Crystal record: CH7P7O4 (Pc)

This crystal was modelled from CH7N7O4 (Pc) by replacing N by P.

How was it computed?
VASP relaxed the cell in HSE06+D3, with PBE PAW potentials (H, C, O, P), a 520 eV cutoff, Gaussian smearing of 0.02 eV, 25% exact exchange screened at 0.2 1/Å, and energies, forces and stresses corrected to twice the k-points along each axis by r2SCAN's change. A copy was also relaxed with r2SCAN+D3(BJ) (our DFT code).

Computing times, on virtual CPUs of a shared AMD EPYC server
Method | k-points | One run
HSE06+D3 (VASP) | 4×2×1 | not given
r2SCAN+D3(BJ) (our DFT code) | 5×2×1 | 82 s on 1 CPU
r2SCAN (VASP) | 5×2×1 | not given
mTASK (VASP) | 5×2×1 | not given
HISS (our DFT code) | 4×2×1 | 2.3 min on 2 CPUs
One run is the wall time to compute the 38-atom cell from scratch, at fixed geometry with those k-points, plus any analysis of its bands, orbitals and charges, which differs between methods. Semilocal runs correct the energies, forces and stresses of HSE06+D3 (VASP) and HISS (our DFT code) for a coarse k-mesh, and a single run's time leaves them out.

An atom moved by 1.2 Å as the cell relaxed, so its bonds may not be those that it was built with. The cell's proportions changed by 30% as it relaxed. The formation energy's elemental references include diamond-cubic C and orthorhombic P. HSE06+D3 (VASP): In tests on layered crystals, this functional mostly had a layer's own lattice within 1%, but put the layers 2 to 3% too far apart. The HSE06+D3 k-mesh is coarse, which can put its gap about 0.05 eV off.

What does the calculation predict?
Band gap (eV): HSE06+D3 gives 1.94, r2SCAN+D3(BJ) gives 1.35
Formation energy (eV/atom): r2SCAN+D3(BJ) gives −0.399
Volume per atom (Å³): HSE06+D3 gives 14.79, r2SCAN+D3(BJ) gives 14.39
Harmonic-mean electron mass (m_e): HSE06+D3 gives 2.524, r2SCAN+D3(BJ) gives 2.525

In HSE06+D3 the gap is indirect; the valence edge is mainly P p; the conduction edge is mainly C p and P p. mTASK in the program VASP disagrees on the harmonic-mean electron mass, giving 3.293 m_e. The machine-learned potential MACE-MPA-0+D3(BJ) has no result, as it relaxes the crystal to another structure.

What is known of its stability?
At 0 K, rVV10 in our DFT code finds almost no stiffness against one strain.

Where are the atoms?
Monoclinic, Pc (No. 7), with a = 3.755 Å, b = 8.735 Å, c = 17.285 Å, β = 97.5°
H 2a (0.303, 0.625, 0.4236), 2a (0.231, 0.240, 0.8157), 2a (0.865, 0.650, 0.1834), 2a (0.819, 0.407, 0.1766), 2a (0.771, 0.232, 0.3024), 2a (0.731, 0.304, 0.4779), 2a (0.140, 0.147, 0.4617)
C 2a (0.938, 0.509, 0.3080)
P 2a (0.226, 0.181, 0.1343), 2a (0.710, 0.184, 0.0500), 2a (0.315, 0.052, 0.6645), 2a (0.034, 0.676, 0.3647), 2a (0.678, 0.530, 0.2147), 2a (0.033, 0.328, 0.3427), 2a (0.101, 0.306, 0.4694)
O 2a (0.696, 0.347, 0.0265), 2a (0.643, 0.051, 0.9978), 2a (0.599, 0.067, 0.7308), 2a (0.122, 0.177, 0.6217)